La2Pt2Ag (Cmmm)

This crystal was built from La2Ni2Ag (Cmmm) by replacing Ni by Pt.

We optimised the atoms and lattice with plane-wave PBEsol in VASP, keeping the symmetry. For comparison we relaxed it with the machine-learned potential MACE-MPA-0.

Computing times, on virtual CPUs of a shared Intel Xeon server
Method | k-points | One run
PBEsol (VASP) | 11×11×11 | 1.7 min on 4 CPUs
r2SCAN-L (VASP) | 11×11×11 | 20 min on 6 CPUs
MACE-MPA-0 | n/a | under 1 s on 1 CPU
One run is the wall time to compute the 5-atom cell from scratch, at fixed geometry with those k-points, plus any analysis of its bands, orbitals and charges, which differs between methods.

The density of states is a broadened average over interpolated bands, and can be 20% or more from the value at the Fermi level itself.

data_La2Pt2Ag
_symmetry_space_group_name_H-M 'Cmmm'
_symmetry_Int_Tables_number 65
_cell_length_a 4.236
_cell_length_b 14.671
_cell_length_c 3.853
_cell_angle_alpha 90
_cell_angle_beta 90
_cell_angle_gamma 90
loop_
_atom_site_label
_atom_site_fract_x
_atom_site_fract_y
_atom_site_fract_z
Pt1 0 0.314 0.5
Ag1 0 0.5 0.5
La1 0 0.1361 0

Property | Method and value
Formation energy (eV/atom) | PBEsol gives −0.825, MACE-MPA-0 gives −0.937
Volume per atom (Å³) | PBEsol gives 23.95, MACE-MPA-0 gives 25.39
Bulk modulus (GPa) | MACE-MPA-0 gives 68
Density of states at E_F (states/eV per atom) | PBEsol gives 0.66

It has no band gap in PBEsol.

At 0 K, MACE-MPA-0 finds no imaginary vibration in a supercell of 80 atoms.